Tetragonal Y2TiCoSi2 from first principles

The starting structure is a calculated one from the Open Quantum Materials Database.

Structure relaxed by r2SCAN in the program VASP. Also run on that structure: the hybrid HSE06 (VASP). Relaxed separately: PBEsol (VASP).

Computing times, on virtual CPUs of a shared Intel Xeon server
Method | k-points | One run
r2SCAN (VASP) | 9×9×5 | not given
r2SCAN (GPAW) | 9×9×5 | 3.1 min on 8 CPUs
PBEsol (VASP) | 9×9×5 | not given
HSE06 (VASP) | 8×8×4 | not given
RPA@PBEsol (VASP) | n/a | not given
PBEsol+DMFT (w2dynamics) | 10×10×6 | not given
One run is the wall time to compute the 6-atom cell from scratch, at fixed geometry with those k-points, plus any analysis of its bands, orbitals and charges, which differs between methods. HSE06 (VASP) takes its exact exchange from every second k-point along each axis. The RPA's time for a cell covers about twenty starts of its program, on the primitive cell and several k-meshes, which count as one run. DMFT's k-points and times are for primitive cells, which can have fewer atoms, and one run covers its bands and all the iterations of its loop.

r2SCAN tends to overstate a metal's moments. HSE06 tends to make a metal's bands too wide and its moments too large, so a GGA is often nearer to measurement. The density of states is a broadened average over interpolated bands, and can be 20% or more from the value at the Fermi level itself. The spins were started parallel, and another order may lie lower.

The crystal is tetragonal (P-4m2). Its primitive cell in extended XYZ format, in Å:
6
Lattice="3.9642 0 0 0 3.9642 0 0 0 7.2529" pbc="T T T"
Si 0 1.982 5.672
Si 1.982 0 1.581
Ti 0 0 0
Co 1.982 1.982 0
Y 0 1.982 2.468
Y 1.982 0 4.785

Formation energy (eV/atom): r2SCAN gives −0.676, PBEsol gives −0.712
Spin moment per atom (μB): r2SCAN gives 0.26, HSE06 gives 0.34, PBEsol gives 0.15
Volume per atom (Å³): r2SCAN gives 19.00, PBEsol gives 18.28
Density of states at E_F (states/eV per atom): r2SCAN gives 0.86, HSE06 gives 0.31, PBEsol gives 0.98

It has no band gap in r2SCAN, and the states at the Fermi level are mainly Co d, Y d and Ti d. It has none in HSE06 either. In GPAW, r2SCAN gives a spin moment per atom of 0.33 μB and a density of states at E_F of 0.67 states/eV per atom. All-electron WC in the program FLEUR disagrees on the density of states at E_F, giving 1.26 states/eV per atom. LDA in the program GPAW disagrees on the density of states at E_F, giving 1.26 states/eV per atom. OFR2 in the program VASP has no result, as it failed a test of convergence. Dynamical mean-field theory (PBEsol+DMFT in w2dynamics; U = 7.3 eV and J = 0.88 eV on Co d; U = 3.7 eV and J = 0.57 eV on Ti d) describes the paramagnet at 600 K. Such results depend on U and J. The paramagnet is a Fermi liquid. It has a mass enhancement of 1.2 and no large unscreened d moment.

At 0 K, the machine-learned potential PET-OMat-S finds no imaginary vibration in a supercell of 24 atoms. The RPA's numerical error is about 5 meV per atom in a crystal with a clear gap and 15 in one without, or at times three times that, so it doesn't resolve smaller differences. Its formation energies count from magnetic elements whose own energies can be 0.1 to 0.2 eV per atom off. In RPA@PBEsol (VASP), at the r2SCAN geometry and so with some strain energy, this crystal's formation energy from the elements is −0.668 eV/atom.